Pb7Se6Te (C2/m)

Pb7Se6Te was derived from Ge7Se6Te (C2/m; itself made from GeSe by substitution) by replacing Ge by Pb.

Method
VASP relaxed the cell in PBEsol, with PBE PAW potentials (Se, Te, Pb_d), a 500 eV cutoff, Gaussian smearing of 0.1 eV. That geometry also served for the hybrid HSE06@PBE (GPAW) and r2SCAN (VASP). A copy was also relaxed with the machine-learned potential PET-OMat-S.

Computing times, on virtual CPUs of a shared AMD EPYC server
Method | k-points | One run
PBEsol (VASP) | 7×7×3 | not given
r2SCAN (VASP) | 7×7×3 | not given
HSE06@PBE (GPAW) | 4×4×2 | 16 min on 8 CPUs
HSE06 (VASP) | 4×4×2 | not given
PET-OMat-S | n/a | under 1 s on 1 CPU
One run is the wall time to compute the 14-atom cell from scratch, at fixed geometry with those k-points, plus any analysis of its bands, orbitals and charges, which differs between methods.

Spin-orbit coupling is left out of the properties listed below, though the crystal holds Pb and Te.

Structure
data_Pb7Se6Te
_symmetry_space_group_name_H-M 'C2/m'
_symmetry_Int_Tables_number 12
_cell_length_a 18.96
_cell_length_b 4.351
_cell_length_c 10.648
_cell_angle_alpha 90
_cell_angle_beta 112
_cell_angle_gamma 90
loop_
_atom_site_label
_atom_site_fract_x
_atom_site_fract_y
_atom_site_fract_z
Pb1 0.284 0 0.3529
Pb2 0.8538 0 0.0755
Pb3 0 0 0.5
Pb4 0.5751 0 0.2287
Se1 0.1455 0 0.4378
Se2 0.7106 0 0.141
Se3 0.428 0 0.287
Te1 0 0 0

Properties
Property | Method and value
Band gap (eV) | PBEsol gives 0.24, HSE06@PBE gives 0.61, r2SCAN gives 0.60
Formation energy (eV/atom) | PBEsol gives −0.511, PET-OMat-S gives −0.541
Volume per atom (Å³) | PBEsol gives 29.08, PET-OMat-S gives 30.76
Bulk modulus (GPa) | PET-OMat-S gives 43
Shear modulus (GPa) | PET-OMat-S gives 22
Debye temperature from elasticity (K) | PET-OMat-S gives 177
Highest TO phonon at Γ (cm⁻¹) | PET-OMat-S gives 135

The PBEsol gap is so narrow that the bands may be crossed or inverted.

Stability
The polar vibrations of monochalcogenides of Ge, Sn or Pb are sensitive to the pseudopotential, the basis and, with a narrow gap or none, the k-mesh. Under one functional, two programs can differ on them by tens of cm⁻¹, and even on whether the cell is stable, so a difference between methods needn't come from the functional. At 0 K, local-orbital LDA in the program CP2K finds no imaginary vibration at the zone centre.